Relaxed structures: CsO4Cl

Biaxial strain was applied to CsO4Cl in the (111) plane. Positive strain is tensile. The atoms and the rest of the lattice relaxed, so that the only stress is the imposed one.

CsO4Cl (F-43m), +1.2% biaxial strain in the (111) plane, relaxed in PBE (VASP):
{"group": "R3m", "cell": {"a": 5.785, "c": 13.827}, "sites": [["Cl", "3a", 0, 0, 0.2499], ["Cs", "3a", 0, 0, 0.7502], ["O", "3a", 0, 0, 0.1439], ["O", "9b", 0.1953, 0.3907, 0.952]]}

CsO4Cl (F-43m), +2.4% biaxial strain in the (111) plane, relaxed in PBE (VASP):
{"group": "R3m", "cell": {"a": 5.854, "c": 13.649}, "sites": [["Cl", "3a", 0, 0, 0.2498], ["Cs", "3a", 0, 0, 0.7503], ["O", "3a", 0, 0, 0.1425], ["O", "9b", 0.1969, 0.3938, 0.9525]]}

CsO4Cl (F-43m), +3.6% biaxial strain in the (111) plane, relaxed in PBE (VASP):
{"group": "R3m", "cell": {"a": 5.922, "c": 13.475}, "sites": [["Cl", "3a", 0, 0, 0.2496], ["Cs", "3a", 0, 0, 0.7507], ["O", "3a", 0, 0, 0.1411], ["O", "9b", 0.1985, 0.397, 0.9529]]}

CsO4Cl (F-43m), +3.6% biaxial strain in the (111) plane, other dimensions held, relaxed in PBE (VASP):
{"group": "R3m", "cell": {"a": 5.922, "c": 14.003}, "sites": [["Cl", "3a", 0, 0, 0.2498], ["Cs", "3a", 0, 0, 0.7507], ["O", "3a", 0, 0, 0.1451], ["O", "9b", 0.1984, 0.3969, 0.9515]]}
